Relaxed structures: CoNi3Al4

Biaxial strain was applied to CoNi3Al4 in the (100) plane. Positive strain is tensile. The atoms and the rest of the lattice relaxed, so that the only stress is the imposed one.

CoNi3Al4 (Pmmm), -1% biaxial strain in the (100) plane, relaxed in r2SCAN (VASP):
{"group": "Pmmm", "cell": {"a": 2.859, "b": 4.015, "c": 8.039}, "sites": [["Al", "1b", 0.5, 0, 0], ["Al", "1d", 0.5, 0, 0.5], ["Al", "2t", 0.5, 0.5, 0.2487], ["Co", "1e", 0, 0.5, 0], ["Ni", "1g", 0, 0.5, 0.5], ["Ni", "2q", 0, 0, 0.2474]]}

CoNi3Al4 (Pmmm), -1% biaxial strain in the (100) plane, relaxed in PBEsol (Quantum ESPRESSO):
{"group": "Pmmm", "cell": {"a": 2.866, "b": 4.012, "c": 8.032}, "sites": [["Al", "1b", 0.5, 0, 0], ["Al", "1d", 0.5, 0, 0.5], ["Al", "2t", 0.5, 0.5, 0.2482], ["Co", "1e", 0, 0.5, 0], ["Ni", "1g", 0, 0.5, 0.5], ["Ni", "2q", 0, 0, 0.2481]]}

CoNi3Al4 (Pmmm), +1% biaxial strain in the (100) plane, relaxed in r2SCAN (VASP):
{"group": "Pmmm", "cell": {"a": 2.789, "b": 4.096, "c": 8.202}, "sites": [["Al", "1b", 0.5, 0, 0], ["Al", "1d", 0.5, 0, 0.5], ["Al", "2t", 0.5, 0.5, 0.2482], ["Co", "1e", 0, 0.5, 0], ["Ni", "1g", 0, 0.5, 0.5], ["Ni", "2q", 0, 0, 0.2472]]}

CoNi3Al4 (Pmmm), +1% biaxial strain in the (100) plane, relaxed in PBEsol (Quantum ESPRESSO):
{"group": "Pmmm", "cell": {"a": 2.79, "b": 4.093, "c": 8.194}, "sites": [["Al", "1b", 0.5, 0, 0], ["Al", "1d", 0.5, 0, 0.5], ["Al", "2t", 0.5, 0.5, 0.2478], ["Co", "1e", 0, 0.5, 0], ["Ni", "1g", 0, 0.5, 0.5], ["Ni", "2q", 0, 0, 0.2481]]}

CoNi3Al4 (Pmmm), +2% biaxial strain in the (100) plane, relaxed in r2SCAN (VASP):
{"group": "Pmmm", "cell": {"a": 2.767, "b": 4.137, "c": 8.283}, "sites": [["Al", "1b", 0.5, 0, 0], ["Al", "1d", 0.5, 0, 0.5], ["Al", "2t", 0.5, 0.5, 0.2479], ["Co", "1e", 0, 0.5, 0], ["Ni", "1g", 0, 0.5, 0.5], ["Ni", "2q", 0, 0, 0.2473]]}

CoNi3Al4 (Pmmm), +2% biaxial strain in the (100) plane, relaxed in PBEsol (Quantum ESPRESSO):
{"group": "Pmmm", "cell": {"a": 2.764, "b": 4.133, "c": 8.275}, "sites": [["Al", "1b", 0.5, 0, 0], ["Al", "1d", 0.5, 0, 0.5], ["Al", "2t", 0.5, 0.5, 0.2476], ["Co", "1e", 0, 0.5, 0], ["Ni", "1g", 0, 0.5, 0.5], ["Ni", "2q", 0, 0, 0.2481]]}

CoNi3Al4 (Pmmm), +2% biaxial strain in the (100) plane, other dimensions held, relaxed in r2SCAN (VASP):
{"group": "Pmmm", "cell": {"a": 2.818, "b": 4.137, "c": 8.283}, "sites": [["Al", "1b", 0.5, 0, 0], ["Al", "1d", 0.5, 0, 0.5], ["Al", "2t", 0.5, 0.5, 0.248], ["Co", "1e", 0, 0.5, 0], ["Ni", "1g", 0, 0.5, 0.5], ["Ni", "2q", 0, 0, 0.247]]}

CoNi3Al4 (Pmmm), +2% biaxial strain in the (100) plane, other dimensions held, relaxed in PBEsol (Quantum ESPRESSO):
{"group": "Pmmm", "cell": {"a": 2.824, "b": 4.133, "c": 8.275}, "sites": [["Al", "1b", 0.5, 0, 0], ["Al", "1d", 0.5, 0, 0.5], ["Al", "2t", 0.5, 0.5, 0.2476], ["Co", "1e", 0, 0.5, 0], ["Ni", "1g", 0, 0.5, 0.5], ["Ni", "2q", 0, 0, 0.2478]]}
